Relaxed structures: CrMnRh6

In CrMnRh6, a fraction x of the Cr atoms was replaced by W. Every composition used one cell of 16 atoms with 2 of these sites, and the atoms and the lattice relaxed.

CrMnRh6 (P4/mmm), spin-polarized, relaxed in r2SCAN (VASP):
{"group": "P4/mmm", "cell": {"a": 5.37, "c": 3.789}, "sites": [["Cr", "1a", 0, 0, 0], ["Mn", "1c", 0.5, 0.5, 0], ["Rh", "2f", 0, 0.5, 0], ["Rh", "4k", 0.2474, 0.2474, 0.5]]}

CrWMn2Rh12 (I4/mmm), spin-polarized, relaxed in PBEsol (VASP):
{"group": "I4/mmm", "cell": {"a": 7.532, "c": 7.534}, "sites": [["Cr", "2b", 0, 0, 0.5], ["Mn", "4c", 0, 0.5, 0], ["Rh", "8h", 0.2485, 0.2485, 0.5], ["Rh", "16n", 0, 0.2485, 0.2513], ["W", "2a", 0, 0, 0]]}

WMnRh6 (P4/mmm), spin-polarized, relaxed in r2SCAN (VASP):
{"group": "P4/mmm", "cell": {"a": 5.413, "c": 3.821}, "sites": [["Mn", "1c", 0.5, 0.5, 0], ["Rh", "2f", 0, 0.5, 0], ["Rh", "4k", 0.2467, 0.2467, 0.5], ["W", "1a", 0, 0, 0]]}

WMnRh6 (P4/mmm), spin-polarized, relaxed in PBEsol (VASP):
{"group": "P4/mmm", "cell": {"a": 5.36, "c": 3.789}, "sites": [["Mn", "1c", 0.5, 0.5, 0], ["Rh", "2f", 0, 0.5, 0], ["Rh", "4k", 0.2491, 0.2491, 0.5], ["W", "1a", 0, 0, 0]]}
